Relaxed structures: BaMn2SnO6

Hydrostatic pressure was applied to BaMn2SnO6. The atoms and the lattice relaxed at each pressure.

BaMn2SnO6 (P4/mmm), at 1.5 GPa, spin-polarized, relaxed in PBEsol (VASP):
{"group": "P4/mmm", "cell": {"a": 3.838, "c": 7.611}, "sites": [["Ba", "1c", 0.5, 0.5, 0], ["Mn", "2g", 0, 0, 0.2549], ["O", "1a", 0, 0, 0], ["O", "1b", 0, 0, 0.5], ["O", "4i", 0, 0.5, 0.2683], ["Sn", "1d", 0.5, 0.5, 0.5]]}

BaMn2SnO6 (P4/mmm), at 3 GPa, spin-polarized, relaxed in PBEsol (VASP):
{"group": "P4/mmm", "cell": {"a": 3.828, "c": 7.592}, "sites": [["Ba", "1c", 0.5, 0.5, 0], ["Mn", "2g", 0, 0, 0.2547], ["O", "1a", 0, 0, 0], ["O", "1b", 0, 0, 0.5], ["O", "4i", 0, 0.5, 0.2683], ["Sn", "1d", 0.5, 0.5, 0.5]]}

BaMn2SnO6 (P4/mmm), at 6 GPa, spin-polarized, relaxed in PBEsol (VASP):
{"group": "P4/mmm", "cell": {"a": 3.807, "c": 7.554}, "sites": [["Ba", "1c", 0.5, 0.5, 0], ["Mn", "2g", 0, 0, 0.2544], ["O", "1a", 0, 0, 0], ["O", "1b", 0, 0, 0.5], ["O", "4i", 0, 0.5, 0.2683], ["Sn", "1d", 0.5, 0.5, 0.5]]}
